Relaxed structures: CO2

The crystal structure of CO2 was changed from P42/mnm to fluorite, anatase or Pa-3. The composition was held, and the atoms and the lattice relaxed within each structure's symmetry.

CO2 (P42/mnm), relaxed in r2SCAN+rVV10 (doubtful):
{"group": "P4_2/mnm", "cell": {"a": 4.194, "c": 4.602}, "sites": [["C", "2a", 0, 0, 0], ["O", "4f", 0.1957, 0.1957, 0]]}

CO2 (Fm-3m), unstable to distortion according to a learned potential, relaxed in rVV10:
{"group": "Fm-3m", "cell": {"a": 4.559}, "sites": [["C", "4a", 0, 0, 0], ["O", "8c", 0.25, 0.25, 0.25]]}

CO2 (Pa-3), relaxed in r2SCAN+rVV10 (doubtful):
{"group": "Pa-3", "cell": {"a": 5.442}, "sites": [["C", "4a", 0, 0, 0], ["O", "8c", 0.1231, 0.1231, 0.1231]]}
